Relaxed structures: Cs3As

In Cs3As at 2 GPa, every As atom was replaced by P or Bi. Each began in the structure of Cs3As, and the atoms and the lattice relaxed at 2 GPa within its symmetry.

Cs3As (Fm-3m), at 2 GPa, relaxed in LDA (VASP):
{"group": "Fm-3m", "cell": {"a": 8.248}, "sites": [["As", "4a", 0, 0, 0], ["Cs", "4b", 0, 0, 0.5], ["Cs", "8c", 0.25, 0.25, 0.25]]}

Cs3As (Fm-3m), at 2 GPa, relaxed in PBE+D3(BJ) (Quantum ESPRESSO):
{"group": "Fm-3m", "cell": {"a": 8.442}, "sites": [["As", "4a", 0, 0, 0], ["Cs", "4b", 0, 0, 0.5], ["Cs", "8c", 0.25, 0.25, 0.25]]}

Cs3As (Fm-3m), at 2 GPa, relaxed in r2SCAN+SOC (our DFT code):
{"group": "Fm-3m", "cell": {"a": 8.529}, "sites": [["As", "4a", 0, 0, 0], ["Cs", "4b", 0, 0, 0.5], ["Cs", "8c", 0.25, 0.25, 0.25]]}

Cs3P (Fm-3m), at 2 GPa, relaxed in LDA (VASP):
{"group": "Fm-3m", "cell": {"a": 8.143}, "sites": [["Cs", "4b", 0, 0, 0.5], ["Cs", "8c", 0.25, 0.25, 0.25], ["P", "4a", 0, 0, 0]]}

Cs3P (Fm-3m), at 2 GPa, relaxed in PBE+D3(BJ) (Quantum ESPRESSO):
{"group": "Fm-3m", "cell": {"a": 8.326}, "sites": [["Cs", "4b", 0, 0, 0.5], ["Cs", "8c", 0.25, 0.25, 0.25], ["P", "4a", 0, 0, 0]]}

Cs3P (Fm-3m), at 2 GPa, relaxed in r2SCAN+SOC (our DFT code):
{"group": "Fm-3m", "cell": {"a": 8.416}, "sites": [["Cs", "4b", 0, 0, 0.5], ["Cs", "8c", 0.25, 0.25, 0.25], ["P", "4a", 0, 0, 0]]}

Cs3Bi (Fm-3m), at 2 GPa, relaxed in PBE+D3(BJ) (Quantum ESPRESSO):
{"group": "Fm-3m", "cell": {"a": 8.846}, "sites": [["Bi", "4a", 0, 0, 0], ["Cs", "4b", 0, 0, 0.5], ["Cs", "8c", 0.25, 0.25, 0.25]]}

Cs3Bi (Fm-3m), at 2 GPa, relaxed in r2SCAN+SOC (our DFT code):
{"group": "Fm-3m", "cell": {"a": 8.944}, "sites": [["Bi", "4a", 0, 0, 0], ["Cs", "4b", 0, 0, 0.5], ["Cs", "8c", 0.25, 0.25, 0.25]]}
